Relaxed structures: Ru3Ga4

Biaxial strain was applied to Ru3Ga4 in the (100) plane. Positive strain is tensile. The atoms and the rest of the lattice relaxed, so that the only stress is the imposed one.

Ru3Ga4 (C2/m), -1% biaxial strain in the (100) plane, relaxed in PBEsol:
{"group": "C2/m", "cell": {"a": 11.789, "b": 4.027, "c": 5.046, "beta": 110.05}, "sites": [["Ga", "4i", 0.0603, 0.5, 0.3147], ["Ga", "4i", 0.1737, 0, 0.811], ["Ru", "2a", 0, 0, 0], ["Ru", "4i", 0.2128, 0, 0.3416]]}

Ru3Ga4 (C2/m), -0.5% biaxial strain in the (100) plane, relaxed in PBEsol:
{"group": "C2/m", "cell": {"a": 11.717, "b": 4.047, "c": 5.072, "beta": 110.18}, "sites": [["Ga", "4i", 0.0593, 0.5, 0.3125], ["Ga", "4i", 0.175, 0, 0.8125], ["Ru", "2a", 0, 0, 0], ["Ru", "4i", 0.213, 0, 0.3426]]}

Ru3Ga4 (C2/m), +0.5% biaxial strain in the (100) plane, relaxed in PBEsol:
{"group": "C2/m", "cell": {"a": 11.561, "b": 4.088, "c": 5.123, "beta": 110.35}, "sites": [["Ga", "4i", 0.0573, 0.5, 0.3077], ["Ga", "4i", 0.1773, 0, 0.815], ["Ru", "2a", 0, 0, 0], ["Ru", "4i", 0.2135, 0, 0.3446]]}

Ru3Ga4 (C2/m), +1% biaxial strain in the (100) plane, relaxed in PBEsol:
{"group": "C2/m", "cell": {"a": 11.475, "b": 4.108, "c": 5.148, "beta": 110.4}, "sites": [["Ga", "4i", 0.0562, 0.5, 0.305], ["Ga", "4i", 0.1784, 0, 0.8159], ["Ru", "2a", 0, 0, 0], ["Ru", "4i", 0.2139, 0, 0.3457]]}

Ru3Ga4 (C2/m), +1% biaxial strain in the (100) plane, other dimensions held, relaxed in PBEsol:
{"group": "C2/m", "cell": {"a": 11.654, "b": 4.108, "c": 5.149, "beta": 110.47}, "sites": [["Ga", "4i", 0.0586, 0.5, 0.3062], ["Ga", "4i", 0.1771, 0, 0.8157], ["Ru", "2a", 0, 0, 0], ["Ru", "4i", 0.2133, 0, 0.3454]]}
